Relaxed structures: BaIn3Bi2

Films of BaIn3Bi2 with (110) faces were cut to different thicknesses. Each has the bulk's composition, and bare surfaces. Indices refer to the conventional cell of the ordered crystal (C2/m). The in-plane lattice was held at the bulk's, and all atoms relaxed.

The (110) surface of BaIn3Bi2 (C2/m), 5.3 Å film, relaxed in PBEsol:
12
Lattice="8.8435 -0.0001 0 -3.9376 8.0463 0 0 0 17.8576" pbc="T T F"
In 4.547 5.13 6.34
Bi 4.266 2.205 7.083
Ba -2.164 7.737 7.421
In 6.87 3.963 7.927
Bi 3.298 7.2 8.573
In 0.555 5.638 8.83
In 2.508 3.531 9.027
Bi -0.234 1.969 9.284
In 5.037 5.206 9.931
Ba 5.228 1.433 10.437
Bi -1.202 6.965 10.774
In -1.484 4.039 11.517

The (110) surface of BaIn3Bi2 (C2/m), 10.6 Å film, relaxed in PBEsol:
24
Lattice="8.8435 -0.0001 0 -3.9376 8.0463 0 0 0 23.1422" pbc="T T F"
In 3.585 5.045 6.613
Ba -2.431 7.623 7.506
Bi 4.01 2.053 7.556
In 6.32 4.014 7.791
In 0.485 5.55 7.885
Bi -0.452 2.193 8.916
Bi 3.129 7.279 9.052
In 2.29 3.68 9.371
In 5.158 5.302 10.137
Bi -0.921 6.842 10.546
Ba 5.015 1.748 10.961
In -0.76 3.974 11.404
In 1.981 6.319 11.738
Ba 0.144 0.498 12.182
Bi 2.142 3.451 12.596
In 4.906 4.99 13.005
In -1.069 6.613 13.771
Bi 6.936 3.013 14.091
Bi 5.611 0.053 14.227
In 0.736 4.742 15.257
In 3.745 6.279 15.351
Bi 1.149 0.193 15.586
Ba 3.652 2.67 15.636
In -2.364 5.247 16.529

The (110) surface of BaIn3Bi2 (C2/m), 15.9 Å film, relaxed in PBEsol:
36
Lattice="8.8435 -0.0001 0 -3.9376 8.0463 0 0 0 28.4268" pbc="T T F"
In 3.474 4.999 6.779
Bi 3.995 2.013 7.511
Ba -2.48 7.613 7.462
In 6.313 4.014 7.758
In 0.381 5.48 7.912
Bi -0.583 2.036 8.918
Bi 3.131 7.133 9.164
In 2.129 3.439 9.311
In 5.324 5.335 10.211
Bi -0.93 7.012 10.496
Ba 5.105 1.808 10.885
In -0.736 4.031 11.327
In 1.857 6.281 11.82
Ba -0.005 0.513 12.321
Bi 2.249 3.274 12.394
In 4.714 5.056 13.051
In -1.294 6.672 13.637
Bi 6.749 3.113 14.17
Bi 5.411 0.256 14.257
In 0.673 4.743 14.79
In 3.508 6.36 15.376
Bi 1.067 0.096 16.033
Ba 3.321 2.856 16.106
In -2.479 5.134 16.607
In 0.115 7.385 17.1
Ba 7.055 1.561 17.541
Bi 0.309 4.403 17.931
In 2.898 6.081 18.216
In -2.751 7.977 19.116
Bi 5.091 4.283 19.263
Bi 3.899 1.334 19.509
In -1.002 5.935 20.515
In 1.91 7.402 20.669
Bi 8.165 1.356 20.916
Ba 1.859 3.802 20.965
In 4.748 6.416 21.648
